Relaxed structures: HfTiC

In HfTiC, every Ti atom was replaced by Zr, Mo or Ta. Each began in the structure of HfTiC, and the atoms and the lattice relaxed within its symmetry.

HfTiC (R3m), relaxed in LDA (GPAW):
{"group": "R3m", "cell": {"a": 3.141, "c": 14.757}, "sites": [["C", "3a", 0, 0, 0.4939], ["Hf", "3a", 0, 0, 0.2497], ["Ti", "3a", 0, 0, 0.7565]]}

HfTiC (R3m), relaxed in r2SCAN (our DFT code):
{"group": "R3m", "cell": {"a": 3.193, "c": 15.028}, "sites": [["C", "3a", 0, 0, 0.4936], ["Hf", "3a", 0, 0, 0.2488], ["Ti", "3a", 0, 0, 0.7576]]}

HfZrC (R3m), relaxed in LDA (GPAW):
{"group": "R3m", "cell": {"a": 3.251, "c": 15.677}, "sites": [["C", "3a", 0, 0, 0.4987], ["Hf", "3a", 0, 0, 0.7549], ["Zr", "3a", 0, 0, 0.2464]]}

HfMoC (R3m), relaxed in LDA (GPAW):
{"group": "R3m", "cell": {"a": 3.122, "c": 14.496}, "sites": [["C", "3a", 0, 0, 0.4936], ["Hf", "3a", 0, 0, 0.2516], ["Mo", "3a", 0, 0, 0.7548]]}

HfMoC (R3m), relaxed in r2SCAN (our DFT code):
{"group": "R3m", "cell": {"a": 3.166, "c": 14.705}, "sites": [["C", "3a", 0, 0, 0.4937], ["Hf", "3a", 0, 0, 0.2513], ["Mo", "3a", 0, 0, 0.755]]}

HfTaC (R3m), relaxed in PBEsol (our DFT code):
{"group": "R3m", "cell": {"a": 3.175, "c": 15.164}, "sites": [["C", "3a", 0, 0, 0.4967], ["Hf", "3a", 0, 0, 0.2491], ["Ta", "3a", 0, 0, 0.7542]]}

HfTaC (R3m), relaxed in LDA (GPAW):
{"group": "R3m", "cell": {"a": 3.153, "c": 15.054}, "sites": [["C", "3a", 0, 0, 0.4965], ["Hf", "3a", 0, 0, 0.2493], ["Ta", "3a", 0, 0, 0.7542]]}

HfTaC (R3m), relaxed in r2SCAN (our DFT code):
{"group": "R3m", "cell": {"a": 3.196, "c": 15.26}, "sites": [["C", "3a", 0, 0, 0.5036], ["Hf", "3a", 0, 0, 0.751], ["Ta", "3a", 0, 0, 0.2454]]}

HfZrC (R3m), held on the lattice of HfTiC, relaxed in PBEsol (our DFT code):
{"group": "R3m", "cell": {"a": 3.166, "c": 14.902}, "sites": [["C", "3a", 0, 0, 0.4985], ["Hf", "3a", 0, 0, 0.7512], ["Zr", "3a", 0, 0, 0.2503]]}

HfZrC (R3m), held on the lattice of HfTiC, relaxed in LDA (GPAW):
{"group": "R3m", "cell": {"a": 3.141, "c": 14.758}, "sites": [["C", "3a", 0, 0, 0.4989], ["Hf", "3a", 0, 0, 0.7507], ["Zr", "3a", 0, 0, 0.2504]]}

HfZrC (R3m), held on the lattice of HfTiC, relaxed in r2SCAN (our DFT code):
{"group": "R3m", "cell": {"a": 3.193, "c": 15.028}, "sites": [["C", "3a", 0, 0, 0.498], ["Hf", "3a", 0, 0, 0.7518], ["Zr", "3a", 0, 0, 0.2502]]}
